Tetragonal SrRhCoP2 from first principles

This crystal was derived from CaRhCoP2 (I-4m2) by replacing Ca by Sr.

Our DFT code relaxed the cell in r2SCAN, with our DFT code's soft PAW datasets, plane waves to 500 eV, Gaussian smearing of 0.1 eV. That geometry also served for PBEsol+SOC (VASP). A copy was also relaxed with the hybrid HSE06 (our DFT code) and PBEsol (our DFT code).

Computing times, on virtual CPUs of a shared AMD EPYC server
Method | k-points | One run
r2SCAN (our DFT code) | 11×11×11 | 75 s on 1 CPU
PBEsol (our DFT code) | 11×11×11 | 44 s on 1 CPU
PBEsol+SOC (VASP) | 11×11×11 | not given
r2SCAN (our DFT code, second run) | 11×11×11 | 59 s on 1 CPU
MS-PBEl (VASP) | 11×11×11 | not given
HSE06 (our DFT code) | 9×9×9 | 58 s on 6 CPUs
PBEsol+DMFT (w2dynamics) | 12×12×12 | not given
One run is the wall time to compute the 5-atom cell from scratch, at fixed geometry with those k-points, plus any analysis of its bands, orbitals and charges, which differs between methods. DMFT's k-points and times are for primitive cells, which can have fewer atoms, and one run covers its bands and all the iterations of its loop.

The cell's proportions changed by 26% as it relaxed. The properties listed below are for a state with no moment on Co. The formation energy's elemental references include orthorhombic P. HSE06 tends to make a metal's bands too wide and its moments too large, so a GGA is often nearer to measurement. The density of states is a broadened average over interpolated bands, and can be 20% or more from the value at the Fermi level itself.

data_SrRhCoP2
_symmetry_space_group_name_H-M 'I-4m2'
_symmetry_Int_Tables_number 119
_cell_length_a 3.815
_cell_length_b 3.815
_cell_length_c 11.972
_cell_angle_alpha 90
_cell_angle_beta 90
_cell_angle_gamma 90
loop_
_atom_site_label
_atom_site_fract_x
_atom_site_fract_y
_atom_site_fract_z
P1 0 0 0.3543
Sr1 0 0 0
Co1 0 0.5 0.25
Rh1 0.5 0 0.25

Formation energy (eV/atom): r2SCAN gives −0.917, HSE06 gives −0.837, PBEsol gives −0.924
Volume per atom (Å³): r2SCAN gives 17.43, HSE06 gives 17.09, PBEsol gives 16.89
Bulk modulus (GPa): HSE06 gives 102, PBEsol gives 95
Density of states at E_F (states/eV per atom): r2SCAN gives 0.71, HSE06 gives 0.33, PBEsol gives 0.74, PBEsol+SOC gives 0.78
Shear modulus (GPa): HSE06 gives 59, PBEsol gives 46
Debye temperature from elasticity (K): HSE06 gives 402, PBEsol gives 356

It has no band gap in r2SCAN, and the states at the Fermi level are mainly Co d, P p and Rh d. It has none in HSE06 either. The machine-learned potential SevenNet-0 disagrees on the shear modulus, giving 19 GPa. Dynamical mean-field theory (PBEsol+DMFT in w2dynamics; U = 7.3 eV and J = 0.88 eV on Co d; U = 4.5 eV and J = 0.67 eV on Rh d; a static U of 2 eV on P p) describes the paramagnet at 600 K. Such results depend on U and J, and some true Mott insulators stay metals. The paramagnet is a Fermi liquid. It has a mass enhancement of 1.3 and no large unscreened d moment.

At 0 K, r2SCAN finds no imaginary vibration at the zone centre.